Relaxed structures: Ba3In2O6

A uniaxial stress strained Ba3In2O6 along [110]. Positive strain is tensile. The atoms and the rest of the lattice relaxed, so that the only stress is the imposed one.

Ba3In2O6 (I4/mmm), -1% uniaxial strain along [110], relaxed in r2SCAN:
{"group": "Fmmm", "cell": {"a": 5.884, "b": 5.957, "c": 21.716}, "sites": [["Ba", "4a", 0, 0, 0], ["Ba", "8i", 0, 0, 0.1833], ["In", "8i", 0, 0, 0.3975], ["O", "8i", 0, 0, 0.3016], ["O", "16j", 0.25, 0.25, 0.084]]}

Ba3In2O6 (I4/mmm), -1% uniaxial strain along [110], relaxed in PBEsol:
{"group": "Fmmm", "cell": {"a": 5.861, "b": 5.934, "c": 21.482}, "sites": [["Ba", "4a", 0, 0, 0], ["Ba", "8i", 0, 0, 0.183], ["In", "8i", 0, 0, 0.3974], ["O", "8i", 0, 0, 0.3006], ["O", "16j", 0.25, 0.25, 0.0835]]}

Ba3In2O6 (I4/mmm), +1% uniaxial strain along [110], relaxed in r2SCAN:
{"group": "Fmmm", "cell": {"a": 5.931, "b": 6.003, "c": 21.59}, "sites": [["Ba", "4a", 0, 0, 0], ["Ba", "8i", 0, 0, 0.183], ["In", "8i", 0, 0, 0.3978], ["O", "8i", 0, 0, 0.3016], ["O", "16j", 0.25, 0.25, 0.0841]]}

Ba3In2O6 (I4/mmm), +1% uniaxial strain along [110], relaxed in PBEsol:
{"group": "Fmmm", "cell": {"a": 5.907, "b": 5.979, "c": 21.355}, "sites": [["Ba", "4a", 0, 0, 0], ["Ba", "8i", 0, 0, 0.1827], ["In", "8i", 0, 0, 0.3977], ["O", "8i", 0, 0, 0.3006], ["O", "16j", 0.25, 0.25, 0.0837]]}

Ba3In2O6 (I4/mmm), +2% uniaxial strain along [110], relaxed in r2SCAN:
{"group": "Fmmm", "cell": {"a": 5.919, "b": 6.062, "c": 21.529}, "sites": [["Ba", "4a", 0, 0, 0], ["Ba", "8i", 0, 0, 0.1829], ["In", "8i", 0, 0, 0.3979], ["O", "8i", 0, 0, 0.3016], ["O", "16j", 0.25, 0.25, 0.0842]]}

Ba3In2O6 (I4/mmm), +2% uniaxial strain along [110], relaxed in PBEsol:
{"group": "Fmmm", "cell": {"a": 5.894, "b": 6.038, "c": 21.293}, "sites": [["Ba", "4a", 0, 0, 0], ["Ba", "8i", 0, 0, 0.1825], ["In", "8i", 0, 0, 0.3979], ["O", "8i", 0, 0, 0.3006], ["O", "16j", 0.25, 0.25, 0.0838]]}

Ba3In2O6 (I4/mmm), +2% uniaxial strain along [110], other dimensions held, relaxed in r2SCAN:
{"group": "Fmmm", "cell": {"a": 5.944, "b": 6.062, "c": 21.651}, "sites": [["Ba", "4a", 0, 0, 0], ["Ba", "8i", 0, 0, 0.1829], ["In", "8i", 0, 0, 0.3977], ["O", "8i", 0, 0, 0.3017], ["O", "16j", 0.25, 0.25, 0.0843]]}

Ba3In2O6 (I4/mmm), +2% uniaxial strain along [110], other dimensions held, relaxed in PBEsol:
{"group": "Fmmm", "cell": {"a": 5.92, "b": 6.038, "c": 21.417}, "sites": [["Ba", "4a", 0, 0, 0], ["Ba", "8i", 0, 0, 0.1826], ["In", "8i", 0, 0, 0.3976], ["O", "8i", 0, 0, 0.3006], ["O", "16j", 0.25, 0.25, 0.0839]]}
